Relaxed structures: ZnMn2Se4

In ZnMn2Se4, a fraction x of the Zn atoms was replaced by Ca. Every composition used one cell of 14 atoms with 2 of these sites, and the atoms and the lattice relaxed.

CaMn2Se4 (Fd-3m), spin-polarized, not the ground state, unstable to distortion according to a learned potential, relaxed in PBEsol (VASP):
{"group": "Fd-3m", "origin": 2, "cell": {"a": 11.056}, "sites": [["Ca", "8a", 0.125, 0.125, 0.125], ["Mn", "16d", 0, 0, 0.5], ["Se", "32e", 0.0183, 0.0183, 0.7317]]}
